Relaxed structures: Si2CGe

In Si2CGe, every Si atom was replaced by Sn or Pb. Each began in the structure of Si2CGe, and the atoms and the lattice relaxed within its symmetry.

Si2CGe (P3m1), unstable to distortion according to a learned potential, relaxed in rev-vdW-DF2 (Quantum ESPRESSO):
{"group": "P3m1", "cell": {"a": 3.038, "c": 22.194}, "sites": [["C", "1b", "1/3", "2/3", 0.0132], ["C", "1b", "1/3", "2/3", 0.2427], ["C", "1c", "2/3", "1/3", 0.1278], ["Ge", "1b", "1/3", "2/3", 0.6047], ["Ge", "1c", "2/3", "1/3", 0.3827], ["Ge", "1c", "2/3", "1/3", 0.8084], ["Si", "1b", "1/3", "2/3", 0.1563], ["Si", "1b", "1/3", "2/3", 0.4813], ["Si", "1b", "1/3", "2/3", 0.9266], ["Si", "1c", "2/3", "1/3", 0.0416], ["Si", "1c", "2/3", "1/3", 0.2712], ["Si", "1c", "2/3", "1/3", 0.6935]]}

Sn2CGe (P3m1), unstable to distortion according to a learned potential, relaxed in rev-vdW-DF2 (Quantum ESPRESSO):
{"group": "P3m1", "cell": {"a": 3.478, "c": 24.797}, "sites": [["C", "1b", "1/3", "2/3", 0.0068], ["C", "1b", "1/3", "2/3", 0.2462], ["C", "1c", "2/3", "1/3", 0.1266], ["Ge", "1b", "1/3", "2/3", 0.6081], ["Ge", "1c", "2/3", "1/3", 0.3891], ["Ge", "1c", "2/3", "1/3", 0.8071], ["Sn", "1b", "1/3", "2/3", 0.1577], ["Sn", "1b", "1/3", "2/3", 0.4819], ["Sn", "1b", "1/3", "2/3", 0.9172], ["Sn", "1c", "2/3", "1/3", 0.0379], ["Sn", "1c", "2/3", "1/3", 0.2784], ["Sn", "1c", "2/3", "1/3", 0.6931]]}

Pb2CGe (P3m1), unstable to distortion according to a learned potential, relaxed in rev-vdW-DF2 (Quantum ESPRESSO):
{"group": "P3m1", "cell": {"a": 3.624, "c": 25.438}, "sites": [["C", "1b", "1/3", "2/3", 0.0001], ["C", "1b", "1/3", "2/3", 0.2471], ["C", "1c", "2/3", "1/3", 0.1241], ["Ge", "1b", "1/3", "2/3", 0.609], ["Ge", "1c", "2/3", "1/3", 0.394], ["Ge", "1c", "2/3", "1/3", 0.8139], ["Pb", "1b", "1/3", "2/3", 0.1574], ["Pb", "1b", "1/3", "2/3", 0.4862], ["Pb", "1b", "1/3", "2/3", 0.9082], ["Pb", "1c", "2/3", "1/3", 0.0334], ["Pb", "1c", "2/3", "1/3", 0.2822], ["Pb", "1c", "2/3", "1/3", 0.6944]]}
